Relaxed structures: Si3N

Hydrostatic pressure was applied to Si3N. The atoms and the lattice relaxed at each pressure.

Si3N (Cmmm), unstable to distortion according to a learned potential, relaxed in r2SCAN+rVV10 (VASP):
{"group": "Cmmm", "cell": {"a": 6.717, "b": 11.623, "c": 6.727}, "sites": [["N", "4j", 0, 0.4523, 0.5], ["Si", "4g", 0.1666, 0, 0], ["Si", "8p", 0.1666, 0.3333, 0]]}

Si3N (Cmmm), unstable to distortion according to a learned potential, relaxed in rev-vdW-DF2 (VASP):
{"group": "Cmmm", "cell": {"a": 6.757, "b": 11.684, "c": 6.617}, "sites": [["N", "4j", 0, 0.4523, 0.5], ["Si", "4g", 0.1665, 0, 0], ["Si", "8p", 0.1666, 0.3332, 0]]}

Si3N (Cmmm), unstable to distortion according to a learned potential, relaxed in optPBE-vdW (VASP):
{"group": "Cmmm", "cell": {"a": 6.774, "b": 11.725, "c": 6.692}, "sites": [["N", "4j", 0, 0.4524, 0.5], ["Si", "4g", 0.1664, 0, 0], ["Si", "8p", 0.1666, 0.3332, 0]]}

Si3N (Cmmm), unstable to distortion according to a learned potential, relaxed in vdW-DF2 (SIESTA) (doubtful: it relaxed to a cell whose proportions differ from the given one's by over 8%):
{"group": "Cmmm", "cell": {"a": 6.893, "b": 11.92, "c": 6.305}, "sites": [["N", "4j", 0, 0.452, 0.5], ["Si", "4g", 0.1658, 0, 0], ["Si", "8p", 0.1668, 0.333, 0]]}

Si3N (Cmmm), at 1.5 GPa, relaxed in r2SCAN+rVV10 (VASP):
{"group": "Cmmm", "cell": {"a": 6.693, "b": 11.551, "c": 5.645}, "sites": [["N", "4j", 0, 0.4518, 0.5], ["Si", "4g", 0.1653, 0, 0], ["Si", "8p", 0.1669, 0.3328, 0]]}

Si3N (Cmmm), at 1.5 GPa, relaxed in rev-vdW-DF2 (VASP):
{"group": "Cmmm", "cell": {"a": 6.738, "b": 11.607, "c": 5.47}, "sites": [["N", "4j", 0, 0.4518, 0.5], ["Si", "4g", 0.1649, 0, 0], ["Si", "8p", 0.167, 0.3328, 0]]}

Si3N (Cmmm), at 1.5 GPa, relaxed in optPBE-vdW (VASP):
{"group": "Cmmm", "cell": {"a": 6.75, "b": 11.644, "c": 5.65}, "sites": [["N", "4j", 0, 0.4519, 0.5], ["Si", "4g", 0.1651, 0, 0], ["Si", "8p", 0.167, 0.3328, 0]]}

Si3N (Cmmm), at 1.5 GPa, relaxed in vdW-DF2 (SIESTA):
{"group": "Cmmm", "cell": {"a": 6.872, "b": 11.836, "c": 5.478}, "sites": [["N", "4j", 0, 0.4515, 0.5], ["Si", "4g", 0.1645, 0, 0], ["Si", "8p", 0.1672, 0.3326, 0]]}

Si3N (Cmmm), at 3 GPa, relaxed in r2SCAN+rVV10 (VASP):
{"group": "Cmmm", "cell": {"a": 6.688, "b": 11.493, "c": 5.101}, "sites": [["N", "4j", 0, 0.4514, 0.5], ["Si", "4g", 0.1641, 0, 0], ["Si", "8p", 0.1673, 0.3325, 0]]}

Si3N (Cmmm), at 3 GPa, relaxed in rev-vdW-DF2 (VASP):
{"group": "Cmmm", "cell": {"a": 6.741, "b": 11.547, "c": 4.885}, "sites": [["N", "4j", 0, 0.4512, 0.5], ["Si", "4g", 0.1633, 0, 0], ["Si", "8p", 0.1674, 0.3324, 0]]}

Si3N (Cmmm), at 3 GPa, relaxed in optPBE-vdW (VASP):
{"group": "Cmmm", "cell": {"a": 6.742, "b": 11.584, "c": 5.113}, "sites": [["N", "4j", 0, 0.4515, 0.5], ["Si", "4g", 0.1639, 0, 0], ["Si", "8p", 0.1673, 0.3325, 0]]}

Si3N (Cmmm), at 3 GPa, relaxed in vdW-DF2 (SIESTA):
{"group": "Cmmm", "cell": {"a": 6.859, "b": 11.771, "c": 5.037}, "sites": [["N", "4j", 0, 0.451, 0.5], ["Si", "4g", 0.1634, 0, 0], ["Si", "8p", 0.1675, 0.3322, 0]]}

Si3N (Cmmm), at 4.5 GPa, relaxed in r2SCAN+rVV10 (VASP):
{"group": "Cmmm", "cell": {"a": 6.688, "b": 11.451, "c": 4.71}, "sites": [["N", "4j", 0, 0.451, 0.5], ["Si", "4g", 0.1628, 0, 0], ["Si", "8p", 0.1674, 0.3321, 0]]}

Si3N (Cmmm), at 4.5 GPa, relaxed in rev-vdW-DF2 (VASP):
{"group": "Cmmm", "cell": {"a": 6.751, "b": 11.487, "c": 4.481}, "sites": [["N", "4j", 0, 0.4506, 0.5], ["Si", "4g", 0.162, 0, 0], ["Si", "8p", 0.1673, 0.332, 0]]}

Si3N (Cmmm), at 4.5 GPa, relaxed in optPBE-vdW (VASP):
{"group": "Cmmm", "cell": {"a": 6.742, "b": 11.533, "c": 4.724}, "sites": [["N", "4j", 0, 0.451, 0.5], ["Si", "4g", 0.1627, 0, 0], ["Si", "8p", 0.1675, 0.3321, 0]]}

Si3N (Cmmm), at 4.5 GPa, relaxed in vdW-DF2 (SIESTA):
{"group": "Cmmm", "cell": {"a": 6.85, "b": 11.714, "c": 4.729}, "sites": [["N", "4j", 0, 0.4505, 0.5], ["Si", "4g", 0.1624, 0, 0], ["Si", "8p", 0.1678, 0.332, 0]]}
